Cd3Sn2Se3TeS (Cm)

This crystal was modelled from Cd3Zn2Se3Te2 (Cm; itself made from CdSe by substitution) by replacing 50% of the Te by S in an ordered pattern, then replacing Zn by Sn.

We optimised the atoms and lattice with plane-wave HSE06 in VASP, keeping the symmetry. For comparison we relaxed it with r2SCAN (VASP) and the machine-learned potential PET-OMat-S.

Computing times, on virtual CPUs of a shared Intel Xeon server
Method | k-points | One run
HSE06 (VASP) | 3×2×3 | 3.1 min on 8 CPUs
r2SCAN (VASP) | 6×5×6 | 5.8 min on 8 CPUs
PET-OMat-S | n/a | under 1 s on 1 CPU
One run is the wall time to compute the 10-atom cell from scratch, at fixed geometry with those k-points, plus any analysis of its bands, orbitals and charges, which differs between methods. Semilocal runs correct the energies, forces and stresses of HSE06 (VASP) for a coarse k-mesh, and a single run's time leaves them out.

The cell's proportions changed by 28% as it relaxed. Spin-orbit coupling is left out of the properties listed below, though the crystal holds Te. The formation energy's elemental references include the S8 molecule. The HSE06 k-mesh is coarse, which can put its gap about 0.1 eV off.

Property | HSE06 | r2SCAN | PET-OMat-S
Band gap (eV) | 1.52 | 1.22 | n/a
Formation energy (eV/atom) | −0.485 | −0.497 | −0.434
Volume per atom (Å³) | 30.79 | 30.52 | 32.27
Bulk modulus (GPa) | n/a | n/a | 22
Harmonic-mean electron mass (m_e) | n/a | 0.399 | n/a
Harmonic-mean hole mass (m_e) | n/a | 1.35 | n/a

In HSE06 the gap is indirect.

At 0 K, PET-OMat-S finds a vibration that is very soft or unstable.

data_Cd3Sn2Se3TeS
_symmetry_space_group_name_H-M 'Cm'
_symmetry_Int_Tables_number 8
_cell_length_a 21.249
_cell_length_b 4.428
_cell_length_c 6.577
_cell_angle_alpha 90
_cell_angle_beta 95.71
_cell_angle_gamma 90
loop_
_atom_site_label
_atom_site_fract_x
_atom_site_fract_y
_atom_site_fract_z
Sn1 0.0227 0 0.9227
Sn2 0.6041 0 0.6022
Se1 0.0835 0 0.3509
Se2 0.7009 0 0.0384
Se3 0.2961 0 0.5758
Cd1 0.2063 0 0.2567
Cd2 0.795 0 0.8105
Cd3 0.4008 0 0.384
S1 0.4859 0 0.6962
Te1 0.9046 0 0.1127